Relaxed structures: GeSc2Te4

In GeSc2Te4, one Sc atom in 10 (site 2 of 2) was replaced by Sn or Pb. All runs used one cell of 35 atoms, in which the atoms and the lattice relaxed.

Sn substituting for Sc (site 2 of 2) in GeSc2Te4 (I-4m2), 1 in 10, relaxed in PBE (VASP):
{"group": "I-4", "cell": {"a": 13.287, "c": 11.831}, "sites": [["Ge", "2b", 0, 0, 0.5], ["Ge", "8g", 0.0993, 0.301, 0.0177], ["Sc", "2a", 0, 0, 0], ["Sc", "8g", 0.0929, 0.7978, 0.7506], ["Sc", "8g", 0.1005, 0.2994, 0.5063], ["Sn", "2c", 0, 0.5, 0.25], ["Te", "4e", 0, 0, 0.2452], ["Te", "4f", 0, 0.5, 0.511], ["Te", "8g", 0.098, 0.7992, 0.5014], ["Te", "8g", 0.1, 0.8003, 0.9986], ["Te", "8g", 0.104, 0.2988, 0.7475], ["Te", "8g", 0.1065, 0.2913, 0.2588]]}

Pb substituting for Sc (site 2 of 2) in GeSc2Te4 (I-4m2), 1 in 10, relaxed in PBE (VASP):
35
Lattice="2.9574 8.9278 5.9294 -8.9464 2.9971 5.9348 -2.9599 -8.9336 5.9393" pbc="T T T"
Ge -0.123 0.143 0.235
Sc -3.078 -0.056 2.972
Te -0.187 -0.025 3.093
Te -5.965 2.98 5.732
Te -2.935 -5.953 5.926
Sc -5.951 -0.014 5.908
Te -3.011 -0.003 5.927
Sc -0.004 5.934 5.946
Te -2.992 5.951 5.93
Te -5.96 -3.009 5.978
Ge -3.13 -2.841 5.961
Te -0.009 2.971 5.955
Ge -3.157 3.122 6.081
Te -5.956 -0.212 8.822
Te 0.001 5.923 8.845
Te -5.99 6.149 8.786
Te -5.892 -6.027 8.869
Sc -5.904 -3.12 8.925
Te -8.868 -2.958 8.94
Te -0.029 0.018 8.879
Pb -5.948 2.966 8.911
Sc 0.132 2.953 8.9
Te -2.958 -2.993 8.978
Te -2.772 2.977 9.005
Te -3.034 8.873 8.958
Ge -6.111 0.178 11.732
Ge -6.13 6.091 11.655
Sc -8.918 -2.994 11.802
Te -5.99 8.948 11.848
Te -8.953 0.037 11.889
Te -2.989 -0.016 11.901
Sc -2.972 2.952 11.915
Sc -8.927 2.972 11.954
Te -5.966 2.977 12.09
Sc -8.928 0.102 14.849
